Computed properties of W2Zr2Se7Te (P3m1)

W2Zr2Se7Te was modelled from W2Mo2Se7Te (P3m1; itself made from WSe2 by substitution) by replacing Mo by Zr.

Structure relaxed by rev-vdW-DF2 in the program VASP. Also run on that structure: r2SCAN+rVV10 (VASP).

Computing times, on virtual CPUs of a shared server
Method | k-points | One run
rev-vdW-DF2 (VASP) | 11×11×1 | 3.5 min on 6 CPUs
r2SCAN+rVV10 (VASP) | 11×11×1 | 42 min on 2 CPUs
One run is the wall time to compute the 12-atom cell from scratch, at fixed geometry with those k-points, plus any analysis of its bands, orbitals and charges, which differs between methods.

The density of states is a broadened average over interpolated bands, and can be 20% or more from the value at the Fermi level itself.

Trigonal, P3m1 (No. 156), with a = 3.516 Å, c = 26.159 Å
Se 1b (1/3, 2/3, 0.5623), 1a (0, 0, 0.8149), 1b (1/3, 2/3, 0.6955), 1a (0, 0, 0.9382), 1b (1/3, 2/3, 0.0568), 1a (0, 0, 0.3072), 1b (1/3, 2/3, 0.1899)
Zr 1a (0, 0, 0.6291), 1a (0, 0, 0.1233)
Te 1a (0, 0, 0.4385)
W 1b (1/3, 2/3, 0.8766), 1b (1/3, 2/3, 0.3678)

Method | Formation energy (eV/atom) | Volume per atom (Å³) | Density of states within 0.4 eV of E_F (states/eV per atom)
rev-vdW-DF2 | −0.762 | 23.33 | 0.32
r2SCAN+rVV10 | n/a | n/a | 0.26

It has no band gap in rev-vdW-DF2, and the states at the Fermi level are mainly Zr d, W d and Se p. The tight-binding model GFN1-xTB disagrees on the volume per atom, giving 21.38 Å³.